Relaxed structures from a DFT study of interstitial Na in LiNbO3 (R3c)

They can include metastable forms and reference structures, such as a clean host or a free molecule. Learned potentials proposed many of the starting structures, and made any amorphous part.

A periodic cell (Li16NaNb16O48, charge +1), relaxed in r2SCAN:
81
Lattice="-5.1376 -8.8986 0 -10.2753 0 0 -5.1376 -2.9662 -9.2559" pbc="T T T"
Li -12.85 -7.408 -9.196
Li -7.714 -7.39 -9.211
Li -10.267 -2.967 -9.215
Li -5.146 -2.951 -9.203
Nb -17.97 -10.366 -8.749
Nb -12.844 -10.346 -8.499
Nb -15.398 -5.953 -8.503
Nb -10.319 -5.928 -8.502
O -9.311 -10.597 -7.635
O -14.508 -10.534 -7.624
O -17.369 -8.897 -7.631
O -12.137 -8.82 -7.622
O -14.433 -7.328 -7.622
O -9.328 -7.276 -7.623
O -11.995 -6.089 -7.628
O -6.829 -6.147 -7.643
O -14.732 -4.427 -7.616
O -9.624 -4.365 -7.641
O -11.884 -2.758 -7.622
O -6.705 -2.834 -7.638
Li -15.441 -8.912 -6.897
Li -10.258 -8.905 -6.924
Li -12.861 -4.421 -6.896
Li -7.718 -4.443 -6.931
Li -18.041 -10.375 -6.297
Nb -12.854 -7.406 -6.192
Nb -7.721 -7.384 -6.221
Nb -10.277 -2.968 -6.224
Nb -5.164 -2.966 -6.229
O -16.129 -10.291 -5.377
O -8.721 -8.826 -5.403
O -13.72 -3.13 -5.368
O -10.95 -10.342 -5.305
O -13.841 -8.77 -5.309
O -16.354 -7.602 -5.293
O -11.182 -7.58 -5.305
O -13.544 -5.874 -5.309
O -8.422 -5.869 -5.328
O -11.281 -4.293 -5.302
O -6.147 -4.343 -5.338
O -8.606 -3.135 -5.325
Li -12.855 -10.364 -4.597
Li -10.292 -5.924 -4.601
Li -5.146 -5.926 -4.603
Na -2.562 -1.479 -4.263
Nb -15.398 -8.876 -3.875
Nb -10.3 -8.881 -3.884
Nb -12.858 -4.469 -3.871
Nb -7.706 -4.435 -3.923
O -11.975 -9.08 -3.027
O -14.724 -7.334 -3.015
O -9.57 -7.348 -3.036
O -11.862 -5.827 -3.014
O -6.735 -5.808 -3.012
O -9.392 -4.624 -3.021
O -4.284 -4.601 -3.035
O -7.029 -2.912 -3.009
O -9.297 -1.385 -3.033
O -6.74 -9.064 -2.879
O -12.202 -2.977 -2.882
O -4.195 -1.292 -2.889
Li -12.842 -7.424 -2.41
Li -7.704 -7.43 -2.257
Li -10.297 -2.962 -2.269
Li -5.139 -2.939 -2.258
Nb -10.237 -5.898 -1.614
Nb -5.188 -5.899 -1.604
Nb -7.724 -1.513 -1.6
Nb -2.578 -1.475 -1.461
O -13.585 -8.846 -0.754
O -11.245 -7.328 -0.762
O -6.123 -7.265 -0.684
O -13.744 -6.059 -0.739
O -8.596 -6.103 -0.689
O -10.962 -4.419 -0.685
O -5.844 -4.367 -0.696
O -8.719 -2.861 -0.699
O -6.071 -1.646 -0.684
O -8.401 -8.822 -0.637
O -3.584 -2.843 -0.637
O -11.173 -1.664 -0.626

A periodic cell (Li16NaNb16O48, atomic moments summing to 0.9 μB), relaxed in r2SCAN:
81
Lattice="-5.1376 -8.8986 0 -10.2753 0 0 -5.1376 -2.9662 -9.2559" pbc="T T T"
Li -12.859 -7.392 -9.214
Li -7.704 -7.407 -9.208
Li -10.275 -2.951 -9.21
Li -5.15 -2.978 -9.205
Nb -17.992 -10.416 -8.799
Nb -12.845 -10.337 -8.5
Nb -15.387 -5.977 -8.542
Nb -10.316 -5.924 -8.497
O -9.323 -10.575 -7.596
O -14.508 -10.534 -7.625
O -17.397 -8.886 -7.591
O -12.136 -8.818 -7.62
O -14.428 -7.338 -7.62
O -9.342 -7.276 -7.617
O -11.996 -6.088 -7.628
O -6.836 -6.12 -7.637
O -14.763 -4.429 -7.596
O -9.618 -4.365 -7.64
O -11.881 -2.762 -7.616
O -6.715 -2.827 -7.638
Li -15.453 -8.919 -6.921
Li -10.255 -8.902 -6.899
Li -12.876 -4.419 -6.917
Li -7.713 -4.447 -6.931
Li -18.037 -10.349 -6.344
Nb -7.672 -7.4 -6.279
Nb -5.145 -2.964 -6.263
Nb -12.865 -7.41 -6.192
Nb -10.281 -2.972 -6.224
O -16.117 -10.291 -5.379
O -13.707 -3.14 -5.375
O -10.961 -10.336 -5.294
O -13.834 -8.78 -5.304
O -8.738 -8.772 -5.345
O -16.329 -7.601 -5.291
O -11.195 -7.575 -5.304
O -13.55 -5.876 -5.308
O -8.416 -5.871 -5.318
O -11.273 -4.306 -5.303
O -6.139 -4.304 -5.295
O -8.609 -3.135 -5.331
Li -10.282 -5.941 -4.605
Li -5.15 -5.913 -4.604
Li -7.711 -1.49 -4.603
Na -2.563 -1.474 -4.279
Nb -7.712 -4.491 -3.969
Nb -15.392 -8.869 -3.869
Nb -10.29 -8.902 -3.914
Nb -12.856 -4.464 -3.873
O -11.982 -9.072 -3.019
O -9.6 -7.354 -3.008
O -14.713 -7.334 -3.01
O -11.861 -5.821 -3.016
O -6.719 -5.828 -3.008
O -9.396 -4.599 -2.997
O -4.276 -4.607 -3.029
O -7.059 -2.934 -2.976
O -9.306 -1.385 -3.036
O -6.741 -9.059 -2.882
O -12.194 -2.976 -2.885
O -4.2 -1.307 -2.885
Li -12.841 -7.419 -2.424
Li -7.716 -7.428 -2.265
Li -10.285 -2.963 -2.255
Li -5.154 -2.956 -2.273
Nb -7.679 -1.529 -1.655
Nb -10.214 -5.894 -1.639
Nb -5.197 -5.902 -1.597
Nb -2.591 -1.478 -1.462
O -13.584 -8.846 -0.749
O -11.23 -7.273 -0.699
O -6.114 -7.277 -0.676
O -13.749 -6.06 -0.738
O -8.566 -6.1 -0.698
O -10.969 -4.408 -0.673
O -5.848 -4.368 -0.693
O -8.733 -2.819 -0.664
O -6.055 -1.648 -0.679
O -8.406 -8.82 -0.641
O -3.58 -2.855 -0.634
O -11.186 -1.655 -0.632

A periodic cell (Li16NaNb16O48, charge +1), relaxed in r2SCAN:
81
Lattice="-5.1376 -8.8986 0 -10.2753 0 0 -5.1376 -2.9662 -9.2559" pbc="T T T"
Li -12.813 -7.37 -9.234
Li -5.096 -2.937 -8.799
Nb -17.947 -10.345 -8.546
Nb -12.783 -10.343 -8.525
Nb -15.369 -5.888 -8.529
Nb -10.225 -5.884 -8.544
O -14.467 -10.53 -7.669
O -17.279 -8.806 -7.676
O -12.096 -8.809 -7.657
O -9.261 -7.27 -7.654
O -14.378 -7.244 -7.651
O -6.79 -6.068 -7.683
O -11.802 -2.818 -7.7
O -9.326 -10.555 -7.614
O -11.907 -6.076 -7.648
O -14.696 -4.363 -7.603
O -9.528 -4.364 -7.646
O -6.662 -2.8 -7.602
Li -15.384 -8.856 -7.078
Li -10.224 -8.9 -6.926
Li -12.792 -4.387 -6.935
Li -7.641 -4.407 -6.918
Nb -7.707 -7.354 -6.258
Nb -10.222 -2.953 -6.256
Nb -12.773 -7.349 -6.234
Nb -5.095 -2.936 -6.141
O -16.111 -10.302 -5.405
O -13.77 -8.759 -5.365
O -16.272 -7.538 -5.413
O -11.241 -4.29 -5.38
O -10.91 -10.281 -5.33
O -8.647 -8.739 -5.346
O -11.134 -7.554 -5.297
O -13.479 -5.868 -5.297
O -8.366 -5.831 -5.345
O -6.087 -4.313 -5.304
O -13.678 -3.096 -5.301
O -8.577 -3.092 -5.321
Li -12.775 -10.336 -4.588
Li -7.666 -10.339 -4.582
Li -15.374 -5.907 -4.577
Li -10.251 -5.869 -4.585
Nb -15.397 -8.876 -4.126
Nb -10.182 -8.859 -3.908
Nb -12.777 -4.373 -3.906
Nb -7.676 -4.415 -3.899
O -11.692 -5.666 -3.064
O -11.836 -9.179 -3.042
O -6.726 -9.089 -3.019
O -14.893 -7.364 -3.045
O -9.544 -7.327 -2.994
O -6.716 -5.772 -2.989
O -9.331 -4.571 -3.004
O -4.176 -4.647 -3.006
O -12.095 -2.868 -2.995
O -6.991 -2.889 -3.001
O -4.061 -1.34 -3.024
O -9.268 -1.232 -3
Na -12.821 -7.367 -2.446
Li -7.655 -7.407 -2.308
Li -10.217 -2.916 -2.308
Li -5.079 -2.936 -2.31
Li -15.375 -8.882 -1.614
Nb -10.205 -5.869 -1.57
Nb -5.134 -5.873 -1.584
Nb -7.656 -1.474 -1.592
Nb -2.536 -1.44 -1.587
O -13.587 -8.843 -0.715
O -8.348 -8.804 -0.709
O -6.037 -7.352 -0.71
O -11.223 -7.231 -0.709
O -13.747 -6.079 -0.692
O -8.526 -6.07 -0.695
O -10.915 -4.335 -0.699
O -5.813 -4.345 -0.705
O -8.667 -2.819 -0.712
O -3.526 -2.82 -0.714
O -5.994 -1.613 -0.683
O -11.091 -1.53 -0.701
Li -10.236 -8.826 0.001
Li -12.798 -4.418 -0.001

A periodic cell (Li16NaNb16O48, atomic moments summing to 0.9 μB), relaxed in r2SCAN:
81
Lattice="-5.1376 -8.8986 0 -10.2753 0 0 -5.1376 -2.9662 -9.2559" pbc="T T T"
Nb -10.302 -5.949 -8.854
Nb -12.873 -10.373 -8.625
Nb -18.071 -10.277 -8.586
Nb -15.514 -5.877 -8.586
O -14.567 -10.501 -7.688
O -9.451 -10.51 -7.686
O -17.373 -8.739 -7.703
O -14.48 -7.207 -7.679
O -9.349 -7.198 -7.683
O -11.895 -6.212 -7.69
O -6.898 -6.049 -7.681
O -9.753 -4.402 -7.653
O -14.935 -4.302 -7.733
O -6.805 -2.821 -7.674
O -11.859 -2.653 -7.716
O -12.229 -8.854 -7.634
Na -12.894 -4.409 -7.103
Li -15.471 -8.847 -7.008
Li -10.33 -8.84 -7.008
Li -7.809 -4.415 -7.031
Nb -12.875 -7.403 -6.313
Nb -7.781 -7.366 -6.261
Li -10.371 -5.844 -6.325
Nb -10.266 -2.899 -6.334
Nb -5.246 -2.907 -6.25
O -16.171 -10.281 -5.373
O -11.042 -10.249 -5.379
O -8.759 -8.737 -5.383
O -16.382 -7.526 -5.381
O -11.172 -7.451 -5.369
O -13.576 -5.862 -5.371
O -8.57 -5.835 -5.386
O -11.265 -4.312 -5.358
O -6.202 -4.297 -5.366
O -13.839 -3.096 -5.382
O -8.632 -3.093 -5.376
O -13.893 -8.72 -5.348
Li -7.779 -10.386 -4.72
Li -12.899 -10.324 -4.652
Li -5.176 -5.886 -4.696
Li -10.32 -5.89 -4.231
Nb -15.472 -8.903 -4.027
Nb -10.337 -8.831 -3.951
Nb -12.874 -4.44 -4.012
Nb -7.774 -4.395 -3.949
O -12.021 -9.023 -3.086
O -6.883 -8.992 -3.066
O -6.799 -5.782 -3.097
O -4.3 -4.599 -3.105
O -12.252 -2.862 -3.098
O -7.09 -2.868 -3.064
O -9.348 -1.337 -3.062
O -4.234 -1.306 -3.075
O -14.803 -7.348 -3.044
O -9.657 -7.307 -3.02
O -11.894 -5.76 -3.035
O -9.44 -4.585 -3.027
Li -5.187 -2.95 -2.529
Li -12.886 -7.364 -2.371
Li -10.372 -2.937 -2.364
Li -7.766 -7.357 -2.336
Nb -5.152 -5.934 -1.744
Nb -2.577 -1.394 -1.731
Nb -10.335 -5.878 -1.562
Nb -7.813 -1.419 -1.649
O -8.46 -8.798 -0.751
O -13.794 -6.036 -0.764
O -5.905 -4.347 -0.844
O -3.566 -2.778 -0.765
O -11.209 -1.627 -0.8
O -6.114 -1.573 -0.761
O -13.599 -8.786 -0.74
O -11.335 -7.25 -0.748
O -6.201 -7.215 -0.735
O -8.661 -6.029 -0.713
O -11.049 -4.331 -0.735
O -8.737 -2.783 -0.712
Li -5.206 -8.853 -0.031
Li -10.341 -8.843 -0.012
Li -7.743 -4.4 -0.015
Li -2.618 -4.385 -0.005

A periodic cell (Li38NaNb38O114, charge +1), relaxed in r2SCAN:
191
Lattice="7.7065 10.3818 4.6279 12.8441 -1.4831 -4.6279 -5.1376 11.8649 -4.6279" pbc="T T T"
O 8.408 8.954 -7.678
O 6.177 10.475 -7.695
O 8.617 11.69 -7.674
Li 5.147 8.896 -6.946
Li 10.282 8.91 -6.934
Li 7.718 13.348 -6.939
Nb 10.288 5.951 -6.254
Nb 2.586 10.351 -6.245
Nb 7.714 10.375 -6.232
Nb 10.29 14.821 -6.246
O 12.169 3.02 -5.353
O 9.276 4.59 -5.4
O 6.814 5.77 -5.368
O 11.958 5.752 -5.371
O 4.454 7.484 -5.369
O 9.592 7.481 -5.37
O 1.569 9.001 -5.377
O 6.712 9.021 -5.357
O 4.242 10.219 -5.352
O 9.392 10.195 -5.367
O -0.855 10.304 -5.376
O 1.795 11.887 -5.369
O 7.03 11.923 -5.372
O 4.148 13.483 -5.363
O 9.292 13.467 -5.369
O 6.839 14.661 -5.366
O 11.963 14.659 -5.367
O 9.591 16.368 -5.377
O 11.85 17.918 -5.36
O 11.863 9.004 -5.336
O 12.154 11.928 -5.337
Li 10.269 2.992 -4.621
Li 2.572 7.421 -4.623
Li 7.706 7.437 -4.627
Li 12.854 7.41 -4.633
Li -5.116 11.849 -4.627
Li 5.145 11.877 -4.627
Li 10.273 11.861 -4.635
Li 7.709 16.314 -4.621
Li 12.852 16.319 -4.625
Li 0.002 11.864 -4.214
Nb 7.713 4.504 -3.957
Nb 10.334 -0.025 -3.947
Nb 12.862 4.437 -3.942
Nb 0.006 8.903 -3.934
Nb 5.141 8.898 -3.916
Nb 10.263 8.887 -3.915
Nb -2.564 13.343 -3.925
Nb 2.566 13.351 -3.93
Nb 7.701 13.363 -3.938
Nb 12.845 13.364 -3.913
Nb 10.265 17.77 -3.939
Nb 15.413 17.803 -3.921
O 8.667 -0.334 -3.094
O 5.616 1.499 -3.067
O 13.859 3.081 -3.069
O 8.82 3.226 -3.098
O 3.253 6.009 -3.062
O 8.388 6.033 -3.061
O 13.552 6.001 -3.06
O 11.262 7.518 -3.06
O 0.986 7.554 -3.051
O -1.677 8.735 -3.067
O 3.454 8.731 -3.056
O 13.748 8.724 -3.053
O 5.825 10.442 -3.05
O 10.949 10.443 -3.072
O 3.561 11.985 -3.064
O 8.698 11.982 -3.063
O 13.845 11.995 -3.055
O 6.03 13.172 -3.06
O 11.16 13.193 -3.06
O -1.867 14.887 -3.061
O 3.246 14.879 -3.052
O 0.996 16.43 -3.057
O 16.416 16.439 -3.066
O 8.582 17.608 -3.07
O 13.736 17.626 -3.051
O 10.95 1.524 -3.034
O 3.518 3.116 -3.025
O 6.057 4.23 -3.038
O 11.225 4.29 -3.018
O 6.119 7.532 -3.043
O 8.587 8.729 -3.041
O 0.672 10.438 -3.016
O 16.12 10.436 -3.046
O -1.566 12.002 -3.01
O 0.906 13.157 -3.013
O 16.31 13.172 -3.05
O 8.388 14.887 -3.045
O 13.541 14.899 -3.039
O 6.123 16.421 -3.049
O 11.268 16.422 -3.049
O 3.457 17.617 -3.048
O 10.927 19.298 -3.025
Na 7.698 1.494 -2.475
Li 12.837 10.388 -2.439
Li 0.002 5.948 -2.31
Li 5.138 5.932 -2.313
Li 10.27 5.934 -2.309
Li 15.436 5.925 -2.318
Li 2.569 10.386 -2.31
Li 7.695 10.38 -2.316
Li 0.012 14.825 -2.306
Li 5.131 14.826 -2.322
Li 10.267 14.837 -2.308
Li 15.431 14.855 -2.332
Li 7.718 19.283 -2.346
Li 5.133 -0.003 -1.656
Nb 0.024 2.974 -1.621
Nb 5.11 2.985 -1.614
Nb 10.292 2.978 -1.608
Nb 2.584 7.429 -1.609
Nb 7.704 7.415 -1.604
Nb 12.862 7.362 -1.649
Nb 17.998 7.398 -1.617
Nb 5.137 11.866 -1.615
Nb 10.231 11.881 -1.649
Nb 15.448 11.89 -1.636
Nb 2.564 16.317 -1.604
Nb 7.696 16.329 -1.615
Nb 12.831 16.322 -1.615
Nb 5.127 20.757 -1.623
Nb 0.007 11.863 -1.537
O 12.112 8.939 -0.804
O 17.331 8.952 -0.766
O 14.448 10.494 -0.761
O 11.955 11.708 -0.819
O 1.892 0.056 -0.737
O 4.202 1.52 -0.736
O 1.698 2.782 -0.745
O 6.778 2.79 -0.724
O 4.423 4.51 -0.735
O 9.595 4.508 -0.729
O 6.706 6.042 -0.749
O 1.589 6.057 -0.75
O 11.857 6.051 -0.734
O 4.255 7.244 -0.736
O 9.378 7.231 -0.726
O 14.514 7.249 -0.724
O 1.893 8.965 -0.735
O 7.026 8.962 -0.735
O 4.15 10.503 -0.74
O 9.29 10.508 -0.741
O 19.583 10.497 -0.747
O 1.696 11.701 -0.709
O 6.82 11.691 -0.743
O 17.088 11.686 -0.711
O 4.458 13.408 -0.74
O 9.588 13.417 -0.742
O 14.742 13.385 -0.703
O 1.572 14.953 -0.735
O 6.717 14.954 -0.733
O 11.854 14.96 -0.724
O 4.245 16.133 -0.739
O 9.374 16.153 -0.743
O 1.886 17.857 -0.734
O 7.011 17.878 -0.75
O 4.162 19.394 -0.738
O 1.7 20.576 -0.749
Li 7.701 4.446 0.001
Li 2.564 4.457 0.007
Li 5.145 8.901 0.001
Li 10.249 8.883 0.002
Li 15.462 8.898 -0.001
Li 12.835 13.344 0.012
Li 2.577 13.36 -0.001
Li 7.706 13.352 0.001
Li 5.133 17.794 0
Nb 12.807 10.353 0.478
Nb 5.145 5.931 0.704
Nb 10.27 5.927 0.711
Nb 2.588 10.376 0.714
Nb 7.707 10.391 0.693
Nb 5.157 14.834 0.694
Nb 10.264 14.854 0.699
O 3.47 5.758 1.578
O 5.839 7.469 1.575
O 10.969 7.46 1.586
O 3.578 9.006 1.576
O 8.718 9.03 1.573
O 13.802 9.114 1.6
O 6.041 10.197 1.568
O 11.209 10.169 1.575
O 8.396 11.933 1.566
O 6.131 13.47 1.584
O 8.583 14.669 1.577
O 5.829 16.375 1.569
Li 7.714 7.416 2.317
Li 5.157 11.849 2.307
Li 10.274 11.846 2.28

A periodic cell (Li38NaNb38O114, atomic moments summing to 0.9 μB), relaxed in r2SCAN:
191
Lattice="7.7065 10.3818 4.6279 12.8441 -1.4831 -4.6279 -5.1376 11.8649 -4.6279" pbc="T T T"
O 8.393 8.954 -7.682
O 6.125 10.47 -7.69
O 8.584 11.688 -7.698
Li 10.282 8.917 -6.956
Li 7.722 13.356 -6.982
Li 5.127 8.89 -6.942
Nb 10.229 5.948 -6.272
Nb 2.557 10.385 -6.252
Nb 7.688 10.399 -6.259
Nb 10.262 14.819 -6.267
O 12.128 2.997 -5.428
O 6.8 5.739 -5.412
O 11.925 5.787 -5.366
O 4.454 7.479 -5.378
O 9.587 7.486 -5.355
O 1.565 9.019 -5.373
O 6.719 9.023 -5.367
O 11.841 9.055 -5.405
O -0.901 10.206 -5.37
O 4.242 10.213 -5.39
O 9.376 10.235 -5.388
O 1.873 11.918 -5.375
O 7.013 11.938 -5.375
O 12.156 11.944 -5.388
O 4.148 13.438 -5.371
O 9.283 13.464 -5.362
O 11.943 14.664 -5.375
O 9.486 16.359 -5.377
O 11.84 17.888 -5.382
O 9.29 4.585 -5.336
O 6.855 14.728 -5.346
Li 10.274 2.958 -4.613
Li 2.572 7.429 -4.636
Li 7.689 7.396 -4.632
Li 12.82 7.458 -4.631
Li -0.002 11.872 -4.635
Li 5.13 11.866 -4.638
Li 10.278 11.89 -4.63
Li 12.845 16.303 -4.64
Nb 12.884 4.421 -4.189
Li 7.712 16.309 -4.231
Nb 7.653 4.417 -3.968
Nb 10.262 8.958 -3.963
Nb 10.27 -0.028 -3.943
Nb -0.002 8.916 -3.924
Nb 5.141 8.921 -3.948
Nb -2.575 13.34 -3.943
Nb 2.587 13.353 -3.946
Nb 7.701 13.359 -3.933
Nb 12.827 13.354 -3.939
Nb 10.268 17.792 -3.942
Nb 15.399 17.813 -3.943
O 8.576 -0.202 -3.082
O 5.814 1.522 -3.057
O 5.983 4.246 -3.075
O 3.258 5.991 -3.06
O 8.212 6.017 -3.107
O 0.986 7.544 -3.052
O 11.364 7.687 -3.099
O 3.451 8.751 -3.067
O 16.11 10.449 -3.061
O 0.69 10.454 -3.059
O 5.827 10.463 -3.074
O 10.949 10.499 -3.079
O -1.578 11.99 -3.071
O 3.558 11.984 -3.056
O 13.826 11.987 -3.066
O 0.895 13.177 -3.072
O 6.021 13.187 -3.06
O 11.157 13.19 -3.053
O 16.287 13.181 -3.051
O -1.896 14.889 -3.062
O 3.256 14.89 -3.06
O 13.518 14.896 -3.074
O 1 16.433 -3.061
O 11.256 16.421 -3.074
O 16.389 16.435 -3.056
O 3.472 17.62 -3.056
O 13.724 17.626 -3.067
O 10.951 19.313 -3.053
O 10.952 1.468 -3.024
O 3.548 3.067 -3.05
O 8.702 3.115 -3.047
O 13.854 3.128 -3.034
O 11.29 4.092 -3.024
O 13.437 5.933 -3.004
O 6.088 7.57 -3.031
O -1.681 8.731 -3.05
O 8.615 8.718 -3.043
O 13.787 8.731 -3.028
O 8.68 11.998 -3.049
O 8.374 14.89 -3.013
O 6.132 16.448 -3.014
O 8.605 17.607 -3.022
Li -0.001 5.921 -2.451
Na 10.277 5.928 -2.477
Li 15.393 5.93 -2.367
Li 7.708 1.47 -2.328
Li 5.135 5.923 -2.317
Li 2.565 10.403 -2.325
Li 7.703 10.387 -2.317
Li 12.83 10.387 -2.323
Li 0.003 14.837 -2.326
Li 5.132 14.841 -2.313
Li 10.265 14.828 -2.311
Li 15.378 14.831 -2.338
Li 7.705 19.274 -2.316
Nb 0.007 2.916 -1.661
Li 12.83 4.451 -1.692
Nb 2.608 7.451 -1.654
Nb 5.142 2.952 -1.621
Nb 10.28 2.96 -1.635
Nb 7.686 7.414 -1.619
Nb 12.885 7.419 -1.64
Nb 17.971 7.392 -1.625
Nb 15.41 11.841 -1.629
Nb 0.013 11.892 -1.633
Nb 5.139 11.876 -1.627
Nb 10.269 11.869 -1.617
Nb 2.564 16.314 -1.618
Nb 12.823 16.315 -1.636
Nb 5.132 20.76 -1.624
Nb 7.703 16.317 -1.547
O 1.873 0.056 -0.75
O 6.823 2.784 -0.758
O 1.654 6.035 -0.755
O 4.279 7.237 -0.757
O 17.277 8.929 -0.757
O 4.154 10.499 -0.756
O 19.529 10.48 -0.757
O 14.712 13.397 -0.755
O 4.133 1.598 -0.745
O 1.663 2.79 -0.742
O 4.462 4.492 -0.733
O 9.593 4.475 -0.721
O 6.721 6.043 -0.739
O 11.919 5.995 -0.724
O 9.368 7.227 -0.743
O 14.551 7.245 -0.748
O 12.152 8.943 -0.732
O 1.877 8.952 -0.728
O 7.001 8.964 -0.747
O 9.275 10.501 -0.749
O 14.412 10.498 -0.747
O 1.681 11.688 -0.744
O 6.81 11.691 -0.744
O 11.943 11.682 -0.74
O 17.074 11.685 -0.73
O 4.444 13.411 -0.746
O 9.587 13.415 -0.742
O 6.714 14.941 -0.714
O 11.842 14.95 -0.745
O 1.575 14.952 -0.746
O 4.244 16.133 -0.743
O 9.389 16.154 -0.715
O 1.883 17.857 -0.748
O 7.001 17.862 -0.716
O 4.138 19.397 -0.745
O 1.671 20.588 -0.743
Li 2.603 4.424 0.012
Li 7.712 4.445 -0.001
Li 5.137 8.892 -0.006
Li 10.27 8.889 -0.023
Li 15.409 8.901 0.002
Li 7.706 13.342 -0.013
Li 12.825 13.325 -0.007
Li 2.557 13.354 -0.007
Li 5.121 17.799 -0.005
Nb 5.138 5.933 0.693
Nb 10.28 5.928 0.693
Nb 2.592 10.38 0.678
Nb 7.692 10.358 0.682
Nb 12.829 10.359 0.69
Nb 5.117 14.823 0.704
Nb 10.288 14.819 0.702
O 3.572 9.002 1.55
O 3.472 5.767 1.581
O 5.838 7.469 1.571
O 10.961 7.472 1.563
O 8.689 9.006 1.565
O 13.828 9.001 1.566
O 6.024 10.196 1.569
O 11.155 10.202 1.575
O 8.392 11.905 1.568
O 6.113 13.451 1.56
O 8.595 14.642 1.559
O 5.806 16.371 1.571
Li 7.711 7.406 2.301
Li 5.137 11.85 2.312
Li 10.279 11.848 2.308
Li 7.698 10.381 4.616

A periodic cell (Li16NaNb16O48, charge +1), relaxed in HSE06:
81
Lattice="-5.1376 -8.8986 0 -10.2753 0 0 -5.1376 -2.9662 -9.2559" pbc="T T T"
Li -5.094 -2.934 -8.815
Nb -17.945 -10.342 -8.536
Nb -12.786 -10.343 -8.523
Nb -15.368 -5.891 -8.524
Nb -10.228 -5.886 -8.533
O -14.427 -10.566 -7.663
O -17.327 -8.825 -7.668
O -12.15 -8.831 -7.65
O -6.744 -6.103 -7.672
O -11.793 -2.761 -7.69
O -9.287 -10.586 -7.613
O -14.37 -7.193 -7.646
O -9.246 -7.212 -7.645
O -11.863 -6.116 -7.636
O -14.74 -4.381 -7.604
O -9.586 -4.382 -7.637
O -6.655 -2.752 -7.603
Li -15.384 -8.856 -7.098
Li -10.225 -8.899 -6.952
Li -12.789 -4.387 -6.96
Li -7.643 -4.408 -6.943
Nb -12.776 -7.353 -6.223
Nb -7.706 -7.355 -6.247
Nb -10.221 -2.949 -6.245
Nb -5.095 -2.938 -6.147
O -16.053 -10.311 -5.389
O -13.791 -8.704 -5.353
O -16.312 -7.579 -5.397
O -11.251 -4.231 -5.372
O -10.856 -10.305 -5.326
O -8.662 -8.685 -5.339
O -11.179 -7.593 -5.295
O -13.428 -5.885 -5.301
O -8.313 -5.853 -5.337
O -6.096 -4.256 -5.297
O -13.724 -3.135 -5.292
O -8.618 -3.127 -5.317
Li -17.943 -10.34 -4.611
Li -12.771 -10.332 -4.614
Li -15.371 -5.904 -4.603
Li -10.254 -5.871 -4.608
Nb -15.399 -8.873 -4.108
Nb -10.188 -8.865 -3.9
Nb -12.78 -4.374 -3.899
Nb -7.673 -4.414 -3.889
O -11.688 -5.617 -3.058
O -11.798 -9.212 -3.035
O -6.69 -9.118 -3.016
O -14.924 -7.382 -3.042
O -9.6 -7.352 -2.992
O -6.698 -5.716 -2.983
O -4.133 -4.682 -2.999
O -9.289 -4.612 -2.998
O -12.151 -2.886 -2.992
O -7.045 -2.903 -2.993
O -4.046 -1.284 -3.019
O -9.262 -1.184 -3
Na -12.814 -7.371 -2.476
Li -7.658 -7.4 -2.335
Li -10.221 -2.921 -2.335
Li -5.078 -2.932 -2.328
Li -15.375 -8.877 -1.637
Nb -10.208 -5.871 -1.567
Nb -5.125 -5.876 -1.58
Nb -7.658 -1.474 -1.584
Nb -2.536 -1.437 -1.583
O -13.536 -8.855 -0.716
O -8.302 -8.823 -0.708
O -6.048 -7.298 -0.707
O -11.235 -7.177 -0.704
O -13.78 -6.113 -0.689
O -8.574 -6.103 -0.689
O -10.864 -4.356 -0.694
O -5.759 -4.372 -0.697
O -8.674 -2.772 -0.711
O -3.532 -2.761 -0.701
O -11.128 -1.559 -0.7
O -6.042 -1.65 -0.671
Li -10.239 -8.825 -0.021
Li -12.795 -4.416 -0.022
Li -7.673 -4.406 0.001

A periodic cell (Li16NaNb16O48, net moment 1 μB), relaxed in HSE06:
81
Lattice="-5.1376 -8.8986 0 -10.2753 0 0 -5.1376 -2.9662 -9.2559" pbc="T T T"
Nb -10.307 -5.952 -8.838
Nb -12.877 -10.368 -8.616
Nb -18.061 -10.279 -8.581
Nb -15.516 -5.879 -8.58
O -14.529 -10.552 -7.674
O -9.402 -10.544 -7.684
O -17.425 -8.756 -7.699
O -14.472 -7.151 -7.674
O -9.34 -7.148 -7.682
O -11.871 -6.239 -7.678
O -6.858 -6.088 -7.679
O -14.982 -4.322 -7.733
O -6.788 -2.763 -7.67
O -11.848 -2.606 -7.711
O -12.29 -8.863 -7.626
O -9.803 -4.412 -7.636
Na -12.899 -4.406 -7.143
Li -7.804 -4.414 -7.056
Li -15.469 -8.852 -7.025
Li -10.336 -8.844 -7.034
Nb -12.873 -7.388 -6.307
Nb -7.783 -7.37 -6.258
Li -10.374 -5.844 -6.345
Nb -10.265 -2.912 -6.327
Nb -5.243 -2.907 -6.249
O -16.105 -10.303 -5.36
O -10.996 -10.275 -5.376
O -8.77 -8.69 -5.383
O -16.428 -7.56 -5.372
O -11.212 -7.491 -5.364
O -13.527 -5.87 -5.366
O -8.524 -5.854 -5.385
O -11.288 -4.26 -5.352
O -6.214 -4.241 -5.364
O -13.88 -3.13 -5.381
O -8.677 -3.125 -5.371
O -13.904 -8.656 -5.339
Li -7.768 -10.383 -4.739
Li -12.899 -10.318 -4.678
Li -5.175 -5.885 -4.718
Li -10.321 -5.888 -4.248
Nb -15.467 -8.901 -4.017
Nb -12.879 -4.438 -4.001
Nb -10.337 -8.835 -3.947
Nb -7.771 -4.392 -3.947
O -11.977 -9.055 -3.079
O -6.835 -9.043 -3.056
O -6.789 -5.725 -3.089
O -4.259 -4.639 -3.093
O -12.309 -2.887 -3.083
O -7.134 -2.887 -3.061
O -9.334 -1.278 -3.054
O -4.22 -1.256 -3.075
O -14.866 -7.36 -3.031
O -9.701 -7.328 -3.021
O -11.888 -5.708 -3.034
O -9.401 -4.616 -3.03
Li -5.18 -2.952 -2.547
Li -12.891 -7.365 -2.397
Li -7.757 -7.364 -2.363
Li -10.374 -2.934 -2.392
Nb -5.156 -5.933 -1.729
Nb -2.579 -1.399 -1.717
Nb -10.334 -5.876 -1.57
Nb -7.806 -1.421 -1.642
O -13.836 -6.077 -0.756
O -5.841 -4.355 -0.827
O -11.253 -1.664 -0.792
O -6.149 -1.617 -0.751
O -13.546 -8.809 -0.737
O -8.403 -8.812 -0.745
O -11.344 -7.192 -0.747
O -6.214 -7.158 -0.722
O -8.706 -6.064 -0.708
O -10.997 -4.35 -0.729
O -8.749 -2.732 -0.718
O -3.594 -2.712 -0.739
Li -5.203 -8.853 -0.054
Li -10.338 -8.843 -0.038
Li -7.74 -4.4 -0.039
Li -2.62 -4.381 -0.035
